Relaxed structures: ScTaO4

In ScTaO4 at 3 GPa, every Sc atom was replaced by Al, V, La or Lu. Each began in the structure of ScTaO4, and the atoms and the lattice relaxed at 3 GPa within its symmetry.

AlTaO4 (P-4m2), at 3 GPa, relaxed in PBEsol (VASP):
{"group": "P-4m2", "cell": {"a": 3.374, "c": 5.069}, "sites": [["Al", "1c", 0.5, 0.5, 0.5], ["O", "2g", 0, 0.5, 0.3256], ["O", "2g", 0, 0.5, 0.8242], ["Ta", "1a", 0, 0, 0]]}

VTaO4 (P-4m2), at 3 GPa, spin-polarized, relaxed in PBEsol (VASP):
{"group": "P-4m2", "cell": {"a": 3.417, "c": 4.966}, "sites": [["O", "2g", 0, 0.5, 0.2914], ["O", "2g", 0, 0.5, 0.8014], ["Ta", "1a", 0, 0, 0], ["V", "1c", 0.5, 0.5, 0.5]]}

LaTaO4 (P-4m2), at 3 GPa, relaxed in PBEsol (VASP):
{"group": "P-4m2", "cell": {"a": 3.589, "c": 5.636}, "sites": [["La", "1c", 0.5, 0.5, 0.5], ["O", "2g", 0, 0.5, 0.25], ["O", "2g", 0, 0.5, 0.831], ["Ta", "1a", 0, 0, 0]]}

LuTaO4 (P-4m2), at 3 GPa, relaxed in PBEsol (VASP):
{"group": "P-4m2", "cell": {"a": 3.515, "c": 5.188}, "sites": [["Lu", "1c", 0.5, 0.5, 0.5], ["O", "2g", 0, 0.5, 0.2713], ["O", "2g", 0, 0.5, 0.8116], ["Ta", "1a", 0, 0, 0]]}
